Crystal record: ZrV5W2 (I4/mmm)

ZrV5W2 was derived from TiV5W2 (I4/mmm) by replacing Ti by Zr.

Structure relaxed by r2SCAN in a DFT program. Relaxed separately: the hybrid HSE06 and PBEsol.

Computing times, on virtual CPUs of a shared AMD EPYC server
Method | k-points | One run
r2SCAN | 10×10×10 | 60 s on 1 CPU
PBEsol | 10×10×10 | 44 s on 1 CPU
r2SCAN+SOC | 10×10×10 | 89 s on 2 CPUs
HSE06 | 8×8×8 | 40 s on 8 CPUs
HISS | 8×8×8 | 61 s on 8 CPUs
One run is the wall time to compute the 8-atom cell from scratch, at fixed geometry with those k-points, plus any analysis of its bands, orbitals and charges, which differs between methods.

The resistivity is only the part that phonons cause in a perfect, ordered crystal, by the Boltzmann equation with harmonic phonons and no thermal expansion. In tests, half of 74 compounds measured 1.1 to 2 times r2SCAN's value, or 1.2 to 2.1 times PBEsol's, in part from their defects. A quarter measured more, carbides often several times as much, and a few about a third less than was computed. Spin-orbit coupling is left out, and can matter with W: in tests with Ta, W, Re, Ir and Pt, leaving it out put the resistivity 4 to 36% low. With a mean free path under about 3 nm a real metal's resistivity begins to saturate. That is left out, and may be why PBEsol puts titanium's and vanadium's about 25% high. Vanadium's is 60% high in r2SCAN, which makes its coupling too strong. The mean over directions is the inverse of the mean conductivity, and is near a polycrystal's value. HSE06 tends to make a metal's bands too wide and its moments too large, so a GGA is often nearer to measurement.

The crystal is tetragonal, I4/mmm (No. 139), with a = 6.216 Å, c = 6.165 Å. Its sites are Zr 2a (0, 0, 0); V 2b (0, 0, 1/2), 8f (1/4, 1/4, 1/4); W 4c (0, 1/2, 0).

Property | Method and value
Formation energy (eV/atom) | r2SCAN gives 0.105, HSE06 gives 0.133, PBEsol gives 0.084
Volume per atom (Å³) | r2SCAN gives 14.89, HSE06 gives 14.73, PBEsol gives 14.54
Resistivity from phonons at 300 K (mean over directions), in μΩ cm | r2SCAN gives 30.1, PBEsol gives 25.2
Bulk modulus (GPa) | PBEsol gives 203

It has no band gap in r2SCAN, and the states at the Fermi level are mainly V d. It has none in HSE06 or HISS either.

At 0 K, r2SCAN finds no imaginary vibration in a supercell of 64 atoms. In r2SCAN it is unstable against its elements.